Trigonal K2PbSnCl6 from first principles

This crystal was modelled from Na2CdSnCl6 (R3) by replacing Cd by Pb, then replacing Na by K.

Method
r2SCAN: meta-GGA DFT (our DFT code), gave the structure
HSE06: hybrid DFT (VASP), at the r2SCAN geometry
PBEsol: plane-wave DFT (our DFT code), relaxed for itself

Computing times, on virtual CPUs of a shared AMD EPYC server
Method | k-points | One run
r2SCAN (our DFT code) | 5×5×5 | 75 s on 1 CPU
PBEsol (our DFT code) | 5×5×5 | 50 s on 1 CPU
r2SCAN+rVV10+SOC (our DFT code) | 5×5×5 | 86 s on 2 CPUs
HLE17 (VASP) | 5×5×5 | not given
HSE06 (VASP) | 3×3×3 | not given
HISS (our DFT code) | 3×3×3 | 43 s on 2 CPUs
One run is the wall time to compute the 10-atom cell from scratch, at fixed geometry with those k-points, plus any analysis of its bands, orbitals and charges, which differs between methods.

Spin-orbit coupling is left out of the properties listed below, though the crystal holds Pb.

Structure
The crystal is trigonal (R3). Its primitive cell in POSCAR format:
K2PbSnCl6
1.0
3.913 2.2592 6.2006
-3.913 2.2592 6.2006
0 -4.5184 6.2006
K Cl Pb Sn
2 6 1 1
Direct
0.0216 0.0216 0.0216
0.5206 0.5206 0.5206
0.6025 0.9261 0.1436
0.9261 0.1436 0.6025
0.1436 0.6025 0.9261
0.4236 0.102 0.6555
0.102 0.6555 0.4236
0.6555 0.4236 0.102
0.3019 0.3019 0.3019
0.8032 0.8032 0.8032

Properties
Property | r2SCAN | HSE06 | PBEsol
Band gap (eV) | 3.26 | 3.70 | 2.37
Formation energy (eV/atom) | −1.656 | n/a | −1.488
Volume per atom (Å³) | 32.89 | n/a | 31.84
Mean static permittivity | 16.4 | n/a | 24.8
Bulk modulus (GPa) | n/a | n/a | 21

In r2SCAN the gap is direct; the valence edge is mainly Cl p and Sn s; the conduction edge is mainly Pb p and Sn p.

Stability
At 0 K, r2SCAN finds no imaginary vibration at the zone centre.